Relaxed structures: Ta2Nb5Pd

One point defect at a time was put into Ta2Nb5Pd: Nb-on-Pd antisite; Ta-on-Pd antisite. The perfect cell has 32 atoms. Its lattice was held, and the atoms relaxed.

Ta2Nb5Pd (I4/mmm), relaxed in r2SCAN+SOC:
{"group": "I4/mmm", "cell": {"a": 6.551, "c": 6.526}, "sites": [["Nb", "2a", 0, 0, 0], ["Nb", "8f", 0.25, 0.25, 0.25], ["Pd", "2b", 0, 0, 0.5], ["Ta", "4c", 0, 0.5, 0]]}

A neutral Nb-on-Pd antisite in Ta2Nb5Pd (I4/mmm), 32-atom cell, relaxed in r2SCAN:
{"group": "I4/mmm", "cell": {"a": 9.262, "c": 13.056}, "sites": [["Nb", "2a", 0, 0, 0], ["Nb", "4c", 0, 0.5, 0], ["Nb", "4e", 0, 0, 0.2508], ["Nb", "16n", 0, 0.2487, 0.1245], ["Nb", "16n", 0, 0.2504, 0.375], ["Pd", "2b", 0, 0, 0.5], ["Pd", "4d", 0, 0.5, 0.25], ["Ta", "8f", 0.25, 0.25, 0.25], ["Ta", "8h", 0.2499, 0.2499, 0]]}

A neutral Nb-on-Pd antisite in Ta2Nb5Pd (I4/mmm), 32-atom cell, relaxed in PBEsol:
{"group": "I4/mmm", "cell": {"a": 9.187, "c": 12.958}, "sites": [["Nb", "2a", 0, 0, 0], ["Nb", "4c", 0, 0.5, 0], ["Nb", "4e", 0, 0, 0.2513], ["Nb", "16n", 0, 0.2486, 0.1244], ["Nb", "16n", 0, 0.2504, 0.375], ["Pd", "2b", 0, 0, 0.5], ["Pd", "4d", 0, 0.5, 0.25], ["Ta", "8f", 0.25, 0.25, 0.25], ["Ta", "8h", 0.2494, 0.2494, 0.5]]}

A neutral Nb-on-Pd antisite in Ta2Nb5Pd (I4/mmm), 32-atom cell, relaxed in r2SCAN+SOC:
{"group": "I4/mmm", "cell": {"a": 9.264, "c": 13.051}, "sites": [["Nb", "2a", 0, 0, 0], ["Nb", "4c", 0, 0.5, 0], ["Nb", "4e", 0, 0, 0.2509], ["Nb", "16n", 0, 0.2487, 0.1246], ["Nb", "16n", 0, 0.2504, 0.3751], ["Pd", "2b", 0, 0, 0.5], ["Pd", "4d", 0, 0.5, 0.25], ["Ta", "8f", 0.25, 0.25, 0.25], ["Ta", "8h", 0.2498, 0.2498, 0]]}

A neutral Ta-on-Pd antisite in Ta2Nb5Pd (I4/mmm), 32-atom cell, relaxed in r2SCAN:
{"group": "I4/mmm", "cell": {"a": 9.262, "c": 13.056}, "sites": [["Nb", "4c", 0, 0.5, 0], ["Nb", "4e", 0, 0, 0.2499], ["Nb", "16n", 0, 0.2495, 0.125], ["Nb", "16n", 0, 0.2501, 0.3752], ["Pd", "2b", 0, 0, 0.5], ["Pd", "4d", 0, 0.5, 0.25], ["Ta", "2a", 0, 0, 0], ["Ta", "8f", 0.25, 0.25, 0.25], ["Ta", "8h", 0.2488, 0.2488, 0]]}

A neutral Ta-on-Pd antisite in Ta2Nb5Pd (I4/mmm), 32-atom cell, relaxed in PBEsol:
{"group": "I4/mmm", "cell": {"a": 9.187, "c": 12.958}, "sites": [["Nb", "4c", 0, 0.5, 0], ["Nb", "4e", 0, 0, 0.2506], ["Nb", "16n", 0, 0.2494, 0.1249], ["Nb", "16n", 0, 0.2501, 0.3751], ["Pd", "2b", 0, 0, 0.5], ["Pd", "4d", 0, 0.5, 0.25], ["Ta", "2a", 0, 0, 0], ["Ta", "8f", 0.25, 0.25, 0.25], ["Ta", "8h", 0.2497, 0.2497, 0]]}

A neutral Ta-on-Pd antisite in Ta2Nb5Pd (I4/mmm), 32-atom cell, relaxed in r2SCAN+SOC:
{"group": "I4/mmm", "cell": {"a": 9.264, "c": 13.051}, "sites": [["Nb", "4c", 0, 0.5, 0], ["Nb", "4e", 0, 0, 0.25], ["Nb", "16n", 0, 0.2496, 0.1251], ["Nb", "16n", 0, 0.2501, 0.3753], ["Pd", "2b", 0, 0, 0.5], ["Pd", "4d", 0, 0.5, 0.25], ["Ta", "2a", 0, 0, 0], ["Ta", "8f", 0.25, 0.25, 0.25], ["Ta", "8h", 0.2486, 0.2486, 0]]}
